Relaxed structures: Al2SiO5

In Al2SiO5, every Si atom was replaced by Ge or Sn. Each began in the structure of Al2SiO5, and the atoms and the lattice relaxed within its symmetry.

Al2GeO5 (Pnma), relaxed in PBE (CP2K):
{"group": "Pnma", "cell": {"a": 7.897, "b": 5.958, "c": 7.704}, "sites": [["Al", "4a", 0, 0, 0], ["Al", "4c", 0.1595, 0.75, 0.6565], ["Ge", "4c", 0.1607, 0.25, 0.6434], ["O", "4c", 0.0018, 0.25, 0.4927], ["O", "4c", 0.0769, 0.75, 0.8687], ["O", "4c", 0.0809, 0.25, 0.8602], ["O", "8d", 0.2145, 0.0015, 0.1292]]}

Al2SnO5 (Pnma), relaxed in PBEsol (Quantum ESPRESSO):
{"group": "Pnma", "cell": {"a": 7.876, "b": 6.201, "c": 7.676}, "sites": [["Al", "4a", 0, 0, 0], ["Al", "4c", 0.1823, 0.75, 0.6764], ["O", "4c", 0.0026, 0.75, 0.5511], ["O", "4c", 0.0798, 0.25, 0.859], ["O", "4c", 0.1156, 0.75, 0.8968], ["O", "8d", 0.1912, 0.0217, 0.1422], ["Sn", "4c", 0.1756, 0.25, 0.6181]]}

Al2SnO5 (Pnma), relaxed in PBE (CP2K):
{"group": "Pnma", "cell": {"a": 7.949, "b": 6.244, "c": 7.811}, "sites": [["Al", "4a", 0, 0, 0], ["Al", "4c", 0.1807, 0.75, 0.6764], ["O", "4c", 0.0014, 0.75, 0.5534], ["O", "4c", 0.0768, 0.25, 0.8598], ["O", "4c", 0.111, 0.75, 0.8928], ["O", "8d", 0.1948, 0.0212, 0.1384], ["Sn", "4c", 0.1696, 0.25, 0.6204]]}

Al2GeO5 (Pnma), held on the lattice of Al2SiO5, relaxed in PBEsol (Quantum ESPRESSO):
{"group": "Pnma", "cell": {"a": 7.68, "b": 5.777, "c": 7.505}, "sites": [["Al", "4a", 0, 0, 0], ["Al", "4c", 0.1632, 0.75, 0.6568], ["Ge", "4c", 0.1657, 0.25, 0.644], ["O", "4c", 0.004, 0.25, 0.4915], ["O", "4c", 0.0848, 0.75, 0.8722], ["O", "4c", 0.0875, 0.25, 0.8623], ["O", "8d", 0.2067, 0.0017, 0.1358]]}

Al2GeO5 (Pnma), held on the lattice of Al2SiO5, relaxed in PBE (CP2K):
{"group": "Pnma", "cell": {"a": 7.77, "b": 5.816, "c": 7.555}, "sites": [["Al", "4a", 0, 0, 0], ["Al", "4c", 0.1625, 0.75, 0.657], ["Ge", "4c", 0.1637, 0.25, 0.6428], ["O", "4c", 0.0028, 0.25, 0.4906], ["O", "4c", 0.083, 0.75, 0.8712], ["O", "4c", 0.0849, 0.25, 0.8617], ["O", "8d", 0.2085, 0.0023, 0.1348]]}
